Co4Zn3Sn (I4/mmm)

Co4Zn3Sn was built from Rh4Zn3Sb (I4/mmm) by replacing Sb by Sn, then replacing Rh by Co.

Method
The geometry is from r2SCAN (our DFT code, 500 eV cutoff) under symmetry constraints. Values from the hybrid HSE06 (our DFT code), PBEsol (VASP) and the machine-learned potential SevenNet-0 follow a separate relaxation.

Computing times, on virtual CPUs of a shared AMD EPYC server
Method | k-points | One run
r2SCAN (our DFT code) | 8×8×8 | 57 s on 1 CPU
r2SCAN (VASP) | 8×8×8 | not given
PBEsol (VASP) | 8×8×8 | not given
r2SCAN+rVV10 (our DFT code) | 8×8×8 | 29 s on 1 CPU
SCAN+rVV10 (VASP) | 8×8×8 | not given
HSE06 (our DFT code) | 7×7×7 | 59 s on 6 CPUs
SevenNet-0 | n/a | under 1 s on 1 CPU
One run is the wall time to compute the 8-atom cell from scratch, at fixed geometry with those k-points, plus any analysis of its bands, orbitals and charges, which differs between methods.

The properties listed below are for a state with no moment on Co. HSE06 tends to make a metal's bands too wide and its moments too large, so a GGA is often nearer to measurement. The density of states is a broadened average over interpolated bands, and can be 20% or more from the value at the Fermi level itself.

Structure
The crystal is tetragonal (I4/mmm). Its primitive cell in POSCAR format:
Co4Zn3Sn
1.0
-4.1134 0 0
0 4.1134 0
2.0567 -2.0567 -5.7619
Zn Co Sn
3 4 1
Direct
0 0 0
0.7543 0.7543 0.5086
0.2457 0.2457 0.4914
0.8701 0.3701 0.7402
0.1299 0.6299 0.2598
0.3701 0.8701 0.7402
0.6299 0.1299 0.2598
0.5 0.5 0

Stability
At 0 K, LDA in our DFT code finds no imaginary vibration at the zone centre. In r2SCAN it is unstable against its elements.

Properties
Property | Method and value
Formation energy (eV/atom) | r2SCAN gives 0.120, HSE06 gives 0.275, PBEsol gives −0.043, SevenNet-0 gives −0.015
Volume per atom (Å³) | r2SCAN gives 12.19, HSE06 gives 12.23, PBEsol gives 12.10, SevenNet-0 gives 12.86
Bulk modulus (GPa) | HSE06 gives 173, SevenNet-0 gives 161
Density of states at E_F (states/eV per atom) | r2SCAN gives 0.50, HSE06 gives 0.28, PBEsol gives 0.68
Shear modulus (GPa) | HSE06 gives 96, SevenNet-0 gives 46
Debye temperature from elasticity (K) | HSE06 gives 461, SevenNet-0 gives 327

It has no band gap in r2SCAN, and the states at the Fermi level are mainly Co d. It has none in HSE06 either.